Crystal record: ZrNb3O8 (Pmm2)

ZrNb3O8 was built from ZrTi3O8 (Pm; itself made from TiO2 by substitution) by replacing Ti by Nb.

Method
The geometry is from PBE (VASP, 520 eV cutoff) under symmetry constraints. Values from the machine-learned potential MACE-MPA-0 follow a separate relaxation.

Computing times, on virtual CPUs of a shared server
Method | k-points | One run
PBE (VASP) | 5×8×3 | not given
MS2 (GPAW) | 5×8×3 | 7.7 min on 6 CPUs
MACE-MPA-0 | n/a | under 1 s on 1 CPU
One run is the wall time to compute the 12-atom cell from scratch, at fixed geometry with those k-points, plus any analysis of its bands, orbitals and charges, which differs between methods.

The density of states is a broadened average over interpolated bands, and can be 20% or more from the value at the Fermi level itself. A review of the runs doubts the band gap and density of states from PBE (VASP) and MS2 (GPAW), as a missing or small moment may come from starting with too little spin, or none.

Structure
The crystal is orthorhombic (Pmm2). Its primitive cell in POSCAR format:
ZrNb3O8
1.0
6.6205 0 -0.0001
0 4.1249 0
0.0002 0 8.4019
O Nb Zr
8 3 1
Direct
0.5 0.5 0.9166
0.7445 0 0.7205
0.2653 0.5 0.2768
0.5 0 0.1037
0 0.5 0.6172
0.2555 0 0.7205
0.7347 0.5 0.2768
0 0 0.3713
0.5 0.5 0.1554
0 0 0.6108
0 0.5 0.3811
0.5 0 0.8493

Properties
Property | PBE | MACE-MPA-0
Formation energy (eV/atom) | −2.676 | −2.674
Volume per atom (Å³) | 19.12 | 18.61
Density of states within 0.4 eV of E_F (states/eV per atom) | 0.28 | n/a

It has no band gap in PBE, and the states at the Fermi level are mainly Nb d.

Stability
At 0 K, MACE-MPA-0 finds it unstable, with imaginary vibration at the zone centre (down to 26i cm⁻¹).